Relaxed structures: FeCSe3

In FeCSe3, one C atom in 6 was replaced by B, Al or Sb. All runs used one cell of 30 atoms, in which the atoms and the lattice relaxed.

B substituting for C in FeCSe3 (R-3c), 1 in 6, spin-polarized, relaxed in PBEsol (VASP):
{"group": "P321", "cell": {"a": 5.769, "c": 16.682}, "sites": [["B", "1a", 0, 0, 0], ["C", "1b", 0, 0, 0.5], ["C", "2d", "1/3", "2/3", 0.3331], ["C", "2d", "1/3", "2/3", 0.832], ["Fe", "2c", 0, 0, 0.25], ["Fe", "2d", "1/3", "2/3", 0.0846], ["Fe", "2d", "1/3", "2/3", 0.5834], ["Se", "3e", 0, 0.3343, 0], ["Se", "3f", 0, 0.6765, 0.5], ["Se", "6g", 0.0099, 0.3435, 0.333], ["Se", "6g", 0.0106, 0.6688, 0.8336]]}

Al substituting for C in FeCSe3 (R-3c), 1 in 6, spin-polarized, relaxed in PBEsol (VASP):
30
Lattice="-5.7928 0 0 -2.8964 -5.0168 0 0 0 16.8295" pbc="T T T"
Se -6.713 -4.982 1.448
Se -3.931 -3.3 1.448
Se -6.779 -1.732 1.448
C -5.808 -3.338 1.701
Al -2.911 -5.01 3.047
Fe -2.911 -1.666 3.134
Se -1.943 -3.301 4.465
Se -4.811 -1.687 4.465
Se -1.98 -0.01 4.465
Fe -5.808 -3.338 5.816
Se -3.774 -3.32 7.038
Se -1.048 -1.585 7.038
Se -3.913 -0.092 7.038
C -2.911 -1.666 7.242
Fe -2.911 -5.01 8.444
Se -4.868 -4.95 9.812
Se -7.674 -3.346 9.812
C -5.808 -3.338 9.765
Se -4.882 -1.718 9.812
Fe -2.911 -1.666 11.206
Se -6.837 -5.002 12.605
C -2.911 -5.01 12.629
Se -3.852 -3.397 12.605
Se -0.942 -1.615 12.605
Fe -5.808 -3.338 13.963
C -2.911 -1.666 15.317
Se -1.938 -3.26 15.38
Se -4.779 -1.712 15.38
Se -2.018 -0.026 15.38
Fe -2.911 -5.01 16.682

Sb substituting for C in FeCSe3 (R-3c), 1 in 6, spin-polarized, relaxed in PBEsol (VASP):
30
Lattice="-5.8124 0 0 -2.9062 -5.0337 0 0 0 17.2636" pbc="T T T"
Se -6.808 -4.948 1.245
C -5.819 -3.356 1.16
Se -3.945 -3.417 1.245
Se -6.703 -1.703 1.245
Fe -2.913 -1.678 2.536
Se -5.165 -5.018 4.052
Se -7.585 -3.091 4.052
Se -4.707 -1.959 4.052
Sb -0.006 0 5.304
Fe -5.819 -3.356 5.689
C -2.913 -1.678 7.286
Se -3.834 -3.313 7.437
Se -1.036 -1.658 7.437
Se -3.868 -0.062 7.437
Fe -0.006 0 8.924
Se -4.909 -4.988 10.171
C -5.819 -3.356 10.217
Se -7.687 -3.327 10.171
Se -4.86 -1.752 10.171
Fe -2.913 -1.678 11.592
C -0.006 0 12.919
Se -3.842 -3.41 12.953
Se -0.948 -1.617 12.953
Se -3.947 -0.007 12.953
Fe -5.819 -3.356 14.333
Se -1.987 -3.3 15.729
Se -4.78 -1.668 15.729
Se -1.97 -0.065 15.729
C -2.913 -1.678 15.757
Fe -0.006 0 17.091
